Cubic MoAl3 from first principles

This crystal was modelled from LiAl3 (Pm-3m) by replacing Li by Mo.

Method
The DFT code relaxed the cell in PBEsol, with the DFT code's soft PAW datasets, plane waves to 420 eV, Gaussian smearing of 0.1 eV. A copy was also relaxed with the machine-learned potential SevenNet-0 and r2SCAN.

Computing times, on virtual CPUs of a shared Intel Xeon (Granite Rapids) server
Method | k-points | Work | Runs | Total CPU time
PBEsol | 10×10×10 | 5 cells of 4 atoms, relaxed, some with phonons, elastic constants, plasma energy and resistivity | 47 | 3.6 h
r2SCAN | 10×10×10 | 5 cells of 4 atoms, relaxed, some with phonons, elastic constants, plasma energy and resistivity | 34 | 8.3 h
SevenNet-0 | n/a | 5 cells of 4 atoms, relaxed, some with phonons and elastic constants | 27 | 0.6 min
This crystal was computed as one of a series. A total includes any relaxation, mostly from another method's geometry, and further runs for band edges, spin states, other properties or references, whose cells and meshes can differ.

A machine-learned potential finds that this structure, once disturbed, distorts and gains at least 7 meV per atom. The plasma energy is the unscreened one, from the bands' slopes on the Fermi surface, which was sampled on a fine grid of its own, and not on the k-mesh. It is not the plasmon's energy, which is shifted by transitions between bands. Among metals that have been measured, Drude fits to optical data mostly come within 10% of such values for simple and noble metals. They are up to about 40% lower for transition metals and their compounds, and lower still for strongly correlated ones. Bulk MoAl3 was computed with parallel spins. At its relaxed geometry under PBEsol, the lower of two antiparallel starts ends within 15 meV per magnetic atom, so the true order is left open.

Structure
The crystal is cubic (Pm-3m). Its primitive cell in POSCAR format:
MoAl3
1.0
3.9065 0 0
0 3.9065 0
0 0 3.9065
Mo Al
1 3
Direct
0 0 0
0.5 0.5 0
0.5 0 0.5
0 0.5 0.5

Stability
At 0 K, PBEsol finds it unstable against strain, though r2SCAN finds no imaginary vibration at the zone centre.

Properties
Method | Formation energy (eV/atom) | Spin moment per atom (μB) | Volume per atom (Å³) | Drude plasma energy (mean over directions), in eV
PBEsol | −0.097 | 0.19 | 14.90 | 5.62
SevenNet-0 | −0.317 | n/a | 15.35 | n/a
r2SCAN | −0.160 | 0.32 | 15.09 | 6.05

It has no band gap in PBEsol, and the states at the Fermi level are mainly Mo d.